Crystal record: Rb2Au6P2IBr (P3m1)

This crystal was built from CsAu3NI (P3m1; itself made from CsCu3S2 by substitution) by replacing Cs by Rb, then replacing N by P, then making a 1 + 1 superlattice of I and Br (0001) planes (on the ordered crystal's own axes).

PBEsol: plane-wave DFT (VASP), gave the structure
SevenNet-l3i5: machine-learned potential, relaxed for itself
PBE: plane-wave DFT (GPAW), relaxed for itself

Computing times, on virtual CPUs of a shared server
Method | k-points | One run
PBEsol (VASP) | 5×5×2 | not given
PBE (GPAW) | 5×5×2 | 3.2 min on 2 CPUs
TPSS (Quantum ESPRESSO) | 5×5×2 | not given
SevenNet-l3i5 | n/a | under 1 s on 1 CPU
One run is the wall time to compute the 12-atom cell from scratch, at fixed geometry with those k-points, plus any analysis of its bands, orbitals and charges, which differs between methods.

Spin-orbit coupling is left out of the properties listed below, though the crystal holds I. The formation energy's elemental references include the Br2 molecule, the I2 molecule and orthorhombic P.

The crystal is trigonal (P3m1). Its primitive cell in fractional coordinates:
a, b, c = 5.869, 5.869, 11.93 Å; α, β, γ = 90°, 90°, 120°
P 0 0 0.348
P 0 0 0.8686
Br 0.3333 0.6667 0.1715
I 0.3333 0.6667 0.6657
Rb 0.6667 0.3333 0.2615
Rb 0.6667 0.3333 0.7856
Au 0.6552 0.8276 0.4735
Au 0.6553 0.8276 0.9929
Au 0.1724 0.3448 0.4735
Au 0.1724 0.3447 0.9929
Au 0.1724 0.8276 0.4735
Au 0.1724 0.8276 0.9929

Property | Method and value
Band gap (eV) | PBEsol gives 0.07, PBE gives 0.37
Formation energy (eV/atom) | PBEsol gives −0.276, SevenNet-l3i5 gives −0.374, PBE gives −0.342
Volume per atom (Å³) | PBEsol gives 29.66, SevenNet-l3i5 gives 33.24, PBE gives 34.00
Bulk modulus (GPa) | PBEsol gives 14, SevenNet-l3i5 gives 12

The PBEsol gap is so narrow that the bands may be crossed or inverted. The hybrid HSE06@PBE in the program GPAW has no result, as it needs a gap in the underlying bands, and they have none.

At 0 K, PBEsol finds no imaginary vibration at the zone centre.